Relaxed structures: Sr2La4Sn3O2

One point defect at a time was put into Sr2La4Sn3O2: Sr vacancy; Sr-on-La antisite; H interstitial. The perfect cell has 33 atoms. Its lattice was held, and the atoms relaxed.

A neutral Sr vacancy in Sr2La4Sn3O2 (I4/mmm), 33-atom cell, relaxed in r2SCAN:
{"group": "Fmm2", "cell": {"a": 7.08, "b": 21.239, "c": 26.429}, "sites": [["La", "8b", 0.25, 0.25, 0.0857], ["La", "8b", 0.25, 0.25, 0.4132], ["La", "16e", 0.2455, 0.0818, 0.5877], ["La", "16e", 0.2498, 0.0832, 0.4151], ["O", "4a", 0, 0, 0.4032], ["O", "4a", 0, 0, 0.5882], ["O", "8c", 0, 0.1655, 0.0982], ["O", "8c", 0, 0.1667, 0.902], ["Sn", "4a", 0, 0, 0.0014], ["Sn", "4a", 0, 0, 0.1705], ["Sn", "4a", 0, 0, 0.8335], ["Sn", "8c", 0, 0.1666, 0.3294], ["Sn", "8c", 0, 0.167, 0.5002], ["Sn", "8c", 0, 0.1698, 0.6696], ["Sr", "4a", 0, 0, 0.3], ["Sr", "8c", 0, 0.1627, 0.7999], ["Sr", "8c", 0, 0.1666, 0.1982]]}

A neutral Sr vacancy in Sr2La4Sn3O2 (I4/mmm), 33-atom cell, relaxed in PBEsol:
{"group": "Fmm2", "cell": {"a": 6.976, "b": 20.928, "c": 26.079}, "sites": [["La", "8b", 0.25, 0.25, 0.0865], ["La", "8b", 0.25, 0.25, 0.4142], ["La", "16e", 0.2461, 0.0818, 0.4126], ["La", "16e", 0.2499, 0.0833, 0.0851], ["O", "4a", 0, 0, 0.4115], ["O", "4a", 0, 0, 0.5974], ["O", "8c", 0, 0.1659, 0.9014], ["O", "8c", 0, 0.1668, 0.0984], ["Sn", "4a", 0, 0, 0.1672], ["Sn", "4a", 0, 0, 0.8289], ["Sn", "4a", 0, 0, 0.9988], ["Sn", "8c", 0, 0.1666, 0.6706], ["Sn", "8c", 0, 0.1672, 0.4997], ["Sn", "8c", 0, 0.1689, 0.33], ["Sr", "4a", 0, 0, 0.6997], ["Sr", "8c", 0, 0.1633, 0.2], ["Sr", "8c", 0, 0.1668, 0.8015]]}

A neutral Sr-on-La antisite in Sr2La4Sn3O2 (I4/mmm), 33-atom cell, relaxed in r2SCAN:
33
Lattice="5.0061 5.0061 0 5.0061 -10.0121 0 -2.503 -2.503 -13.2144" pbc="T T T"
La 2.442 -10.011 -10.954
La 2.564 -5.008 -10.954
Sr 2.503 0 -11.008
La 5.018 -7.598 -10.927
La 0 -2.503 -10.939
La 4.994 -2.414 -10.927
O 4.911 -10.018 -10.616
O 0.095 -5 -10.616
O 5.006 -5.006 -10.611
Sn 2.503 -7.509 -8.703
Sn 7.498 -7.493 -8.695
Sn 2.514 -2.519 -8.695
Sr 5.006 -5.006 -7.97
Sr 0.008 -0.021 -7.982
Sr 4.998 0.021 -7.982
Sr 2.503 -7.509 -5.257
Sr 2.495 -2.507 -5.257
Sr 2.511 2.507 -5.257
Sn 5.006 -5.006 -4.505
Sn 0.001 0.001 -4.502
Sn 5.005 -0.001 -4.502
O 2.496 -2.509 -2.583
O 7.509 -2.503 -2.592
O 2.51 2.509 -2.583
La 5.022 -7.498 -2.277
La 2.494 -5.023 -2.252
La 7.518 -4.989 -2.252
La 4.99 -2.514 -2.277
La 2.503 0 -2.263
La 5.006 2.503 -2.248
Sn 5.011 -9.971 -0.015
Sn 5.006 -5.006 -0.001
Sn 5.002 -0.041 -0.015

A neutral Sr-on-La antisite in Sr2La4Sn3O2 (I4/mmm), 33-atom cell, relaxed in PBEsol:
33
Lattice="4.9329 4.9329 0 4.9329 -9.8657 0 -2.4664 -2.4664 -13.0396" pbc="T T T"
Sr 2.466 0 -10.86
La 2.423 -9.858 -10.808
La 4.94 -7.465 -10.785
La 2.51 -4.941 -10.808
La 0 -2.466 -10.791
La 4.926 -2.401 -10.785
O 4.853 -9.878 -10.461
O 0.08 -4.92 -10.461
O 4.933 -4.933 -10.463
Sn 2.466 -7.399 -8.583
Sn 7.386 -7.38 -8.575
Sn 2.48 -2.485 -8.575
Sr 4.933 -4.933 -7.86
Sr 0.011 -0.017 -7.869
Sr 4.921 0.017 -7.869
Sr 2.466 -7.399 -5.192
Sr 2.458 -2.468 -5.193
Sr 2.475 2.468 -5.193
Sn 4.933 -4.933 -4.453
Sn 0 0.001 -4.447
Sn 4.933 -0.001 -4.447
O 2.459 -2.47 -2.56
O 7.399 -2.466 -2.567
O 2.474 2.47 -2.56
La 4.943 -7.389 -2.25
La 4.923 -2.476 -2.25
La 2.461 -4.945 -2.224
La 7.405 -4.921 -2.224
La 2.466 0 -2.234
La 4.933 2.466 -2.221
Sn 4.935 -9.821 -0.011
Sn 4.933 -4.933 -0.001
Sn 4.93 -0.045 -0.011

A neutral H interstitial in Sr2La4Sn3O2 (I4/mmm), 33-atom cell, relaxed in r2SCAN:
34
Lattice="5.0061 5.0061 0 5.0061 -10.0121 0 -2.503 -2.503 -13.2144" pbc="T T T"
La 2.503 -9.939 -10.964
La 5.006 -7.435 -10.964
La 2.505 -4.943 -10.992
La -0.01 -2.428 -10.992
La 5.016 -2.431 -10.992
La 2.501 0.084 -10.992
O 5.012 -9.945 -10.658
O 0 -4.932 -10.663
O 5 -4.926 -10.658
H 2.503 -2.429 -10.525
Sn 2.493 -7.425 -8.714
Sn 7.519 -7.446 -8.714
Sn 2.503 -2.429 -8.575
Sr 4.983 -9.915 -7.976
Sr 5.029 -4.956 -7.976
Sr 5.006 0.074 -7.979
Sr 2.504 -7.436 -5.264
Sr 7.508 -7.435 -5.264
Sr 2.503 -2.429 -5.2
Sn 5.01 -9.942 -4.532
Sn 5.003 -4.929 -4.532
Sn 5.006 0.074 -4.52
O 7.507 -7.434 -2.594
O 2.503 -2.429 -2.599
O 7.511 -2.431 -2.594
La 5.006 -7.435 -2.279
La 2.513 -4.938 -2.28
La 7.509 -4.932 -2.279
La 5.012 -2.44 -2.28
La 2.493 0.079 -2.28
La 5.001 2.587 -2.28
Sn 5.005 -9.937 -0.006
Sn 5.007 -4.934 -0.006
Sn 5.006 0.074 -0.039

A neutral H interstitial in Sr2La4Sn3O2 (I4/mmm), 33-atom cell, relaxed in PBEsol:
34
Lattice="4.9329 4.9329 0 4.9329 -9.8657 0 -2.4664 -2.4664 -13.0396" pbc="T T T"
La 2.466 -9.793 -10.816
La 4.933 -7.327 -10.816
La 2.468 -4.865 -10.84
La -0.004 -2.393 -10.84
La 4.937 -2.395 -10.84
La 2.465 0.077 -10.84
O 4.935 -9.795 -10.503
O 0 -4.86 -10.511
O 4.931 -4.858 -10.503
H 2.466 -2.394 -10.519
Sn 2.456 -7.316 -8.593
Sn 7.41 -7.338 -8.593
Sn 2.466 -2.394 -8.475
Sr 4.916 -9.777 -7.869
Sr 4.949 -4.877 -7.869
Sr 4.933 0.073 -7.871
Sr 2.467 -7.328 -5.193
Sr 7.399 -7.326 -5.193
Sr 2.466 -2.394 -5.139
Sn 4.936 -9.797 -4.47
Sn 4.93 -4.857 -4.47
Sn 4.933 0.073 -4.455
O 7.398 -7.325 -2.565
O 2.466 -2.394 -2.56
O 7.401 -2.396 -2.565
La 4.933 -7.327 -2.243
La 2.478 -4.865 -2.238
La 7.399 -4.86 -2.243
La 4.938 -2.405 -2.238
La 2.455 0.077 -2.238
La 4.928 2.551 -2.238
Sn 4.928 -9.788 -0.005
Sn 4.938 -4.865 -0.005
Sn 4.933 0.073 -0.046
